Relaxed structures: Mg2WRh3

One point defect at a time was put into Mg2WRh3: Mg vacancy; W-on-Mg antisite; O interstitial. The perfect cell has 24 atoms. Its lattice was held, and the atoms relaxed.

A neutral Mg vacancy in Mg2WRh3 (P4/mmm), 24-atom cell, relaxed in r2SCAN:
{"group": "I4mm", "cell": {"a": 5.879, "c": 20.337}, "sites": [["Mg", "2a", 0, 0, 0.3343], ["Mg", "2a", 0, 0, 0.6725], ["Mg", "2a", 0, 0, 0.8238], ["Mg", "4b", 0, 0.5, 0.1683], ["Mg", "4b", 0, 0.5, 0.3287], ["Rh", "8c", 0.2358, 0.2358, 0.246], ["Rh", "8c", 0.2465, 0.2465, 0.0853], ["Rh", "8c", 0.2489, 0.2489, 0.918], ["W", "2a", 0, 0, 0.0021], ["W", "2a", 0, 0, 0.506], ["W", "4b", 0, 0.5, 0.0006]]}

A neutral Mg vacancy in Mg2WRh3 (P4/mmm), 24-atom cell, relaxed in PBEsol:
{"group": "I4mm", "cell": {"a": 5.789, "c": 20.868}, "sites": [["Mg", "2a", 0, 0, 0.3354], ["Mg", "2a", 0, 0, 0.6718], ["Mg", "2a", 0, 0, 0.8244], ["Mg", "4b", 0, 0.5, 0.1672], ["Mg", "4b", 0, 0.5, 0.3298], ["Rh", "8c", 0.2343, 0.2343, 0.2462], ["Rh", "8c", 0.2468, 0.2468, 0.0839], ["Rh", "8c", 0.2489, 0.2489, 0.9192], ["W", "2a", 0, 0, 0.0017], ["W", "2a", 0, 0, 0.5054], ["W", "4b", 0, 0.5, 0.0007]]}

A neutral W-on-Mg antisite in Mg2WRh3 (P4/mmm), 24-atom cell, relaxed in r2SCAN:
{"group": "I4mm", "cell": {"a": 5.879, "c": 20.337}, "sites": [["Mg", "2a", 0, 0, 0.3304], ["Mg", "2a", 0, 0, 0.6667], ["Mg", "2a", 0, 0, 0.8328], ["Mg", "4b", 0, 0.5, 0.1684], ["Mg", "4b", 0, 0.5, 0.3299], ["Rh", "8c", 0.2436, 0.2436, 0.0868], ["Rh", "8c", 0.2489, 0.2489, 0.4156], ["Rh", "8c", 0.25, 0.25, 0.2471], ["W", "2a", 0, 0, 0.1778], ["W", "2a", 0, 0, 0.499], ["W", "2a", 0, 0, 0.9989], ["W", "4b", 0, 0.5, 0.0001]]}

A neutral W-on-Mg antisite in Mg2WRh3 (P4/mmm), 24-atom cell, relaxed in PBEsol:
{"group": "I4mm", "cell": {"a": 5.789, "c": 20.868}, "sites": [["Mg", "2a", 0, 0, 0.33], ["Mg", "2a", 0, 0, 0.665], ["Mg", "2a", 0, 0, 0.8342], ["Mg", "4b", 0, 0.5, 0.1671], ["Mg", "4b", 0, 0.5, 0.3306], ["Rh", "8c", 0.243, 0.243, 0.0853], ["Rh", "8c", 0.2481, 0.2481, 0.7465], ["Rh", "8c", 0.2484, 0.2484, 0.4175], ["W", "2a", 0, 0, 0.1783], ["W", "2a", 0, 0, 0.5], ["W", "2a", 0, 0, 0.9991], ["W", "4b", 0, 0.5, 0.0004]]}

A neutral O interstitial in Mg2WRh3 (P4/mmm), 24-atom cell, relaxed in r2SCAN:
{"group": "I4mm", "cell": {"a": 5.879, "c": 20.337}, "sites": [["Mg", "8c", 0.2406, 0.2406, 0.9272], ["Mg", "8c", 0.2452, 0.2452, 0.589], ["O", "2a", 0, 0, 0.5955], ["Rh", "2a", 0, 0, 0.0115], ["Rh", "2a", 0, 0, 0.1712], ["Rh", "2a", 0, 0, 0.3509], ["Rh", "2a", 0, 0, 0.4927], ["Rh", "2a", 0, 0, 0.6949], ["Rh", "2a", 0, 0, 0.8373], ["Rh", "4b", 0, 0.5, 0.0058], ["Rh", "4b", 0, 0.5, 0.1797], ["Rh", "4b", 0, 0.5, 0.3455], ["W", "8c", 0.2321, 0.2321, 0.2626]]}

A neutral O interstitial in Mg2WRh3 (P4/mmm), 24-atom cell, relaxed in PBEsol:
{"group": "I4mm", "cell": {"a": 5.789, "c": 20.868}, "sites": [["Mg", "8c", 0.2425, 0.2425, 0.9266], ["Mg", "8c", 0.2481, 0.2481, 0.5898], ["O", "2a", 0, 0, 0.5945], ["Rh", "2a", 0, 0, 0.011], ["Rh", "2a", 0, 0, 0.175], ["Rh", "2a", 0, 0, 0.3483], ["Rh", "2a", 0, 0, 0.4946], ["Rh", "2a", 0, 0, 0.6919], ["Rh", "2a", 0, 0, 0.8381], ["Rh", "4b", 0, 0.5, 0.0061], ["Rh", "4b", 0, 0.5, 0.1808], ["Rh", "4b", 0, 0.5, 0.3441], ["W", "8c", 0.2376, 0.2376, 0.2626]]}
